Relaxed structures: Pt3O4

A uniaxial stress strained Pt3O4 along [001]. Positive strain is tensile. The atoms and the rest of the lattice relaxed, so that the only stress is the imposed one.

Pt3O4 (Pm-3n), relaxed in r2SCAN (VASP):
{"group": "Pm-3n", "cell": {"a": 5.606}, "sites": [["O", "8e", 0.25, 0.25, 0.25], ["Pt", "6c", 0, 0.5, 0.25]]}

Pt3O4 (Pm-3n), relaxed in PBEsol (VASP):
{"group": "Pm-3n", "cell": {"a": 5.578}, "sites": [["O", "8e", 0.25, 0.25, 0.25], ["Pt", "6c", 0, 0.5, 0.25]]}

Pt3O4 (Pm-3n), relaxed in SG4 (VASP):
{"group": "Pm-3n", "cell": {"a": 5.576}, "sites": [["O", "8e", 0.25, 0.25, 0.25], ["Pt", "6c", 0, 0.5, 0.25]]}

Pt3O4 (Pm-3n), -0.5% uniaxial strain along [001], relaxed in r2SCAN (VASP):
{"group": "P4_2/mmc", "cell": {"a": 5.616, "c": 5.578}, "sites": [["O", "8n", 0.2496, 0.2496, 0.25], ["Pt", "2e", 0, 0, 0.25], ["Pt", "4k", 0.2495, 0.5, 0.5]]}

Pt3O4 (Pm-3n), -0.5% uniaxial strain along [001], relaxed in PBEsol (VASP):
{"group": "P4_2/mmc", "cell": {"a": 5.588, "c": 5.55}, "sites": [["O", "8n", 0.2496, 0.2496, 0.25], ["Pt", "2e", 0, 0, 0.25], ["Pt", "4k", 0.2495, 0.5, 0.5]]}

Pt3O4 (Pm-3n), -0.5% uniaxial strain along [001], relaxed in SG4 (VASP):
{"group": "P4_2/mmc", "cell": {"a": 5.586, "c": 5.548}, "sites": [["O", "8n", 0.2496, 0.2496, 0.25], ["Pt", "2e", 0, 0, 0.25], ["Pt", "4k", 0.2495, 0.5, 0.5]]}

Pt3O4 (Pm-3n), -1% uniaxial strain along [001], relaxed in r2SCAN (VASP):
{"group": "P4_2/mmc", "cell": {"a": 5.626, "c": 5.55}, "sites": [["O", "8n", 0.2492, 0.2492, 0.25], ["Pt", "2e", 0, 0, 0.25], ["Pt", "4k", 0.249, 0.5, 0.5]]}

Pt3O4 (Pm-3n), -1% uniaxial strain along [001], relaxed in PBEsol (VASP):
{"group": "P4_2/mmc", "cell": {"a": 5.598, "c": 5.522}, "sites": [["O", "8n", 0.2492, 0.2492, 0.25], ["Pt", "2e", 0, 0, 0.25], ["Pt", "4k", 0.249, 0.5, 0.5]]}

Pt3O4 (Pm-3n), -1% uniaxial strain along [001], relaxed in SG4 (VASP):
{"group": "P4_2/mmc", "cell": {"a": 5.596, "c": 5.52}, "sites": [["O", "8n", 0.2492, 0.2492, 0.25], ["Pt", "2e", 0, 0, 0.25], ["Pt", "4k", 0.249, 0.5, 0.5]]}

Pt3O4 (Pm-3n), -1.5% uniaxial strain along [001], relaxed in r2SCAN (VASP):
{"group": "P4_2/mmc", "cell": {"a": 5.636, "c": 5.522}, "sites": [["O", "8n", 0.2488, 0.2488, 0.25], ["Pt", "2e", 0, 0, 0.25], ["Pt", "4k", 0.2485, 0.5, 0.5]]}

Pt3O4 (Pm-3n), -1.5% uniaxial strain along [001], relaxed in PBEsol (VASP):
{"group": "P4_2/mmc", "cell": {"a": 5.608, "c": 5.494}, "sites": [["O", "8n", 0.2488, 0.2488, 0.25], ["Pt", "2e", 0, 0, 0.25], ["Pt", "4k", 0.2484, 0.5, 0.5]]}

Pt3O4 (Pm-3n), -1.5% uniaxial strain along [001], relaxed in SG4 (VASP):
{"group": "P4_2/mmc", "cell": {"a": 5.606, "c": 5.492}, "sites": [["O", "8n", 0.2488, 0.2488, 0.25], ["Pt", "2e", 0, 0, 0.25], ["Pt", "4k", 0.2485, 0.5, 0.5]]}

Pt3O4 (Pm-3n), -1.5% uniaxial strain along [001], other dimensions held, relaxed in r2SCAN (VASP):
{"group": "P4_2/mmc", "cell": {"a": 5.606, "c": 5.522}, "sites": [["O", "8n", 0.2491, 0.2491, 0.25], ["Pt", "2e", 0, 0, 0.25], ["Pt", "4k", 0.2489, 0.5, 0.5]]}

Pt3O4 (Pm-3n), -1.5% uniaxial strain along [001], other dimensions held, relaxed in PBEsol (VASP):
{"group": "P4_2/mmc", "cell": {"a": 5.578, "c": 5.494}, "sites": [["O", "8n", 0.2491, 0.2491, 0.25], ["Pt", "2e", 0, 0, 0.25], ["Pt", "4k", 0.2489, 0.5, 0.5]]}

Pt3O4 (Pm-3n), -1.5% uniaxial strain along [001], other dimensions held, relaxed in SG4 (VASP):
{"group": "P4_2/mmc", "cell": {"a": 5.576, "c": 5.492}, "sites": [["O", "8n", 0.2491, 0.2491, 0.25], ["Pt", "2e", 0, 0, 0.25], ["Pt", "4k", 0.2489, 0.5, 0.5]]}
